Relaxed structures: YTaO4

In YTaO4, a fraction x of the Y atoms was replaced by La. Every composition used one cell of 12 atoms with 2 of these sites, and the atoms and the lattice relaxed.

LaTaO4 (P2/c), relaxed in LDA (Quantum ESPRESSO):
{"group": "P2/c", "cell": {"a": 5.269, "b": 5.605, "c": 5.416, "beta": 97.07}, "sites": [["La", "2e", 0, 0.2342, 0.75], ["O", "4g", 0.2573, 0.0959, 0.1159], ["O", "4g", 0.2782, 0.4414, 0.4931], ["Ta", "2f", 0.5, 0.3186, 0.25]]}
